Relaxed structures: ZrTiSi4

Films of ZrTiSi4 with (100) faces were cut to different thicknesses. Each has the bulk's composition, and bare surfaces. Indices refer to the conventional cell of the ordered crystal (Pmma). The in-plane lattice was held at the bulk's, and all atoms relaxed.

ZrTiSi4 (Pmma), relaxed in r2SCAN:
{"group": "Pmma", "cell": {"a": 3.62, "b": 3.609, "c": 14.194}, "sites": [["Si", "2e", 0.25, 0, 0.4445], ["Si", "2e", 0.25, 0, 0.7356], ["Si", "2f", 0.25, 0.5, 0.2646], ["Si", "2f", 0.25, 0.5, 0.9464], ["Ti", "2f", 0.25, 0.5, 0.5961], ["Zr", "2e", 0.25, 0, 0.1129]]}

ZrTiSi4 (Pmma), relaxed in PBEsol:
{"group": "Pmma", "cell": {"a": 3.609, "b": 3.596, "c": 13.975}, "sites": [["Si", "2e", 0.25, 0, 0.4426], ["Si", "2e", 0.25, 0, 0.7364], ["Si", "2f", 0.25, 0.5, 0.2638], ["Si", "2f", 0.25, 0.5, 0.9444], ["Ti", "2f", 0.25, 0.5, 0.5958], ["Zr", "2e", 0.25, 0, 0.1115]]}

ZrTiSi4 (Pmma), relaxed in r2SCAN+D3(BJ):
{"group": "Pmma", "cell": {"a": 3.603, "b": 3.589, "c": 14.071}, "sites": [["Si", "2e", 0.25, 0, 0.444], ["Si", "2e", 0.25, 0, 0.7354], ["Si", "2f", 0.25, 0.5, 0.2648], ["Si", "2f", 0.25, 0.5, 0.946], ["Ti", "2f", 0.25, 0.5, 0.5957], ["Zr", "2e", 0.25, 0, 0.1127]]}

The (100) surface of ZrTiSi4 (Pmma), 3.6 Å film, relaxed in r2SCAN:
12
Lattice="3.6078 0 0 0 14.1958 0 0 0 14.8048" pbc="T T F"
Si 0 9.791 6.112
Si 1.804 14.096 6.221
Ti 1.804 7.839 6.253
Si 0 6.005 6.7
Si 1.804 3.959 7.16
Zr 0 1.742 7.257
Zr 0 12.453 7.548
Si 1.804 10.237 7.645
Si 0 8.191 8.104
Si 1.804 0.1 8.584
Ti 1.804 6.357 8.552
Si 0 4.405 8.693

The (100) surface of ZrTiSi4 (Pmma), 3.6 Å film, relaxed in PBEsol:
12
Lattice="3.5964 0 0 0 13.9749 0 0 0 14.8048" pbc="T T F"
Si 0 9.669 6.095
Ti 1.798 7.718 6.243
Si 1.798 13.831 6.226
Si 0 5.888 6.697
Si 1.798 3.914 7.127
Zr 0 1.728 7.195
Zr 0 12.247 7.609
Si 1.798 10.06 7.678
Si 0 8.086 8.107
Si 1.798 0.144 8.579
Ti 1.798 6.257 8.561
Si 0 4.306 8.709

The (100) surface of ZrTiSi4 (Pmma), 3.6 Å film, relaxed in r2SCAN+D3(BJ):
12
Lattice="3.5886 0 0 0 14.0718 0 0 0 14.8048" pbc="T T F"
Si 0 9.686 6.045
Ti 1.794 7.73 6.227
Si 1.794 13.965 6.22
Si 0 5.882 6.709
Si 1.794 3.986 7.171
Zr 0 1.751 7.252
Si 1.794 10.086 7.634
Zr 0 12.321 7.553
Si 0 8.19 8.096
Si 1.794 0.107 8.584
Ti 1.794 6.342 8.577
Si 0 4.385 8.76

The (100) surface of ZrTiSi4 (Pmma), 5.4 Å film, relaxed in r2SCAN:
18
Lattice="3.6078 0 0 0 14.1958 0 0 0 16.6097" pbc="T T F"
Si 0 6.418 6.448
Si 1.804 13.64 6.365
Zr 0 1.552 6.492
Si 1.804 3.715 6.592
Ti 1.804 8.366 6.557
Si 0 10.297 6.59
Si 1.804 0.76 8.305
Si 0 3.693 8.305
Ti 1.804 5.744 8.305
Si 0 7.875 8.305
Si 1.804 10.414 8.305
Zr 0 12.641 8.305
Si 1.804 3.715 10.017
Si 0 10.297 10.019
Zr 0 1.552 10.118
Ti 1.804 8.366 10.053
Si 0 6.418 10.161
Si 1.804 13.64 10.245

The (100) surface of ZrTiSi4 (Pmma), 5.4 Å film, relaxed in PBEsol:
18
Lattice="3.5964 0 0 0 13.9749 0 0 0 16.6097" pbc="T T F"
Si 0 6.248 6.443
Si 1.798 13.409 6.385
Zr 0 1.533 6.482
Si 1.798 3.692 6.576
Ti 1.798 8.218 6.564
Si 0 10.148 6.584
Si 1.798 0.817 8.305
Si 0 3.643 8.305
Ti 1.798 5.674 8.305
Si 0 7.744 8.305
Si 1.798 10.257 8.305
Zr 0 12.463 8.305
Si 1.798 3.692 10.034
Ti 1.798 8.218 10.046
Si 0 10.148 10.026
Zr 0 1.533 10.128
Si 0 6.248 10.166
Si 1.798 13.409 10.225

The (100) surface of ZrTiSi4 (Pmma), 5.4 Å film, relaxed in r2SCAN+D3(BJ):
18
Lattice="3.5886 0 0 0 14.0718 0 0 0 16.6097" pbc="T T F"
Si 0 6.336 6.444
Si 1.794 13.511 6.368
Zr 0 1.545 6.48
Ti 1.794 8.287 6.549
Si 1.794 3.703 6.584
Si 0 10.214 6.584
Si 1.794 0.767 8.305
Si 0 3.666 8.305
Ti 1.794 5.703 8.305
Si 0 7.798 8.305
Si 1.794 10.316 8.305
Zr 0 12.532 8.305
Si 1.794 3.703 10.025
Si 0 10.214 10.026
Zr 0 1.545 10.13
Ti 1.794 8.287 10.061
Si 0 6.336 10.165
Si 1.794 13.511 10.242

The (100) surface of ZrTiSi4 (Pmma), 7.2 Å film, relaxed in r2SCAN:
24
Lattice="3.6078 0 0 0 14.1958 0 0 0 18.4145" pbc="T T F"
Si 1.804 13.738 6.317
Zr 0 1.594 6.54
Si 0 6.474 6.469
Si 0 10.357 6.543
Si 1.804 3.743 6.626
Ti 1.804 8.391 6.612
Si 1.804 10.454 8.199
Zr 0 12.662 8.168
Si 1.804 0.788 8.331
Si 0 3.726 8.284
Ti 1.804 5.759 8.296
Si 0 7.905 8.336
Si 0 6.291 10.079
Ti 1.804 8.437 10.118
Si 0 10.47 10.13
Si 1.804 13.407 10.084
Zr 0 1.534 10.247
Si 1.804 3.742 10.215
Ti 1.804 5.804 11.802
Si 1.804 10.453 11.788
Si 0 3.839 11.871
Si 0 7.722 11.945
Zr 0 12.601 11.875
Si 1.804 0.458 12.097

The (100) surface of ZrTiSi4 (Pmma), 7.2 Å film, relaxed in PBEsol:
24
Lattice="3.5964 0 0 0 13.9749 0 0 0 18.4145" pbc="T T F"
Si 1.798 13.486 6.332
Zr 0 1.561 6.533
Si 0 6.308 6.483
Si 0 10.213 6.539
Si 1.798 3.701 6.616
Ti 1.798 8.245 6.612
Si 1.798 10.299 8.211
Zr 0 12.48 8.185
Si 1.798 0.809 8.33
Si 0 3.662 8.292
Ti 1.798 5.674 8.321
Si 0 7.795 8.324
Si 0 6.18 10.09
Ti 1.798 8.3 10.094
Si 0 10.313 10.122
Si 1.798 13.166 10.085
Zr 0 1.495 10.23
Si 1.798 3.676 10.203
Ti 1.798 5.73 11.803
Si 1.798 10.274 11.799
Si 0 3.761 11.876
Si 0 7.667 11.932
Zr 0 12.414 11.882
Si 1.798 0.489 12.082

The (100) surface of ZrTiSi4 (Pmma), 7.2 Å film, relaxed in r2SCAN+D3(BJ):
24
Lattice="3.5886 0 0 0 14.0718 0 0 0 18.4145" pbc="T T F"
Si 1.794 13.602 6.318
Zr 0 1.585 6.531
Si 0 6.382 6.471
Si 0 10.272 6.539
Si 1.794 3.731 6.624
Ti 1.794 8.31 6.602
Si 1.794 10.356 8.203
Zr 0 12.552 8.176
Si 1.794 0.784 8.326
Si 0 3.695 8.292
Ti 1.794 5.714 8.312
Si 0 7.829 8.325
Si 0 6.243 10.09
Ti 1.794 8.358 10.102
Si 0 10.377 10.123
Si 1.794 13.288 10.089
Zr 0 1.519 10.239
Si 1.794 3.715 10.211
Ti 1.794 5.761 11.813
Si 1.794 10.34 11.79
Si 0 3.8 11.876
Si 0 7.689 11.943
Zr 0 12.487 11.883
Si 1.794 0.47 12.097
